Relaxed structures: Sn2GeSi

In Sn2GeSi, every Si atom was replaced by C or Pb. Each began in the structure of Sn2GeSi, and the atoms and the lattice relaxed within its symmetry.

Sn2GeC (P3m1), relaxed in PBEsol (Quantum ESPRESSO):
{"group": "P3m1", "cell": {"a": 3.893, "c": 13.206}, "sites": [["C", "1a", 0, 0, 0.7662], ["C", "1c", "2/3", "1/3", 0.5534], ["Ge", "1c", "2/3", "1/3", 0.0218], ["Ge", "1c", "2/3", "1/3", 0.2033], ["Sn", "1a", 0, 0, 0.2934], ["Sn", "1a", 0, 0, 0.5091], ["Sn", "1a", 0, 0, 0.9323], ["Sn", "1c", "2/3", "1/3", 0.7206]]}
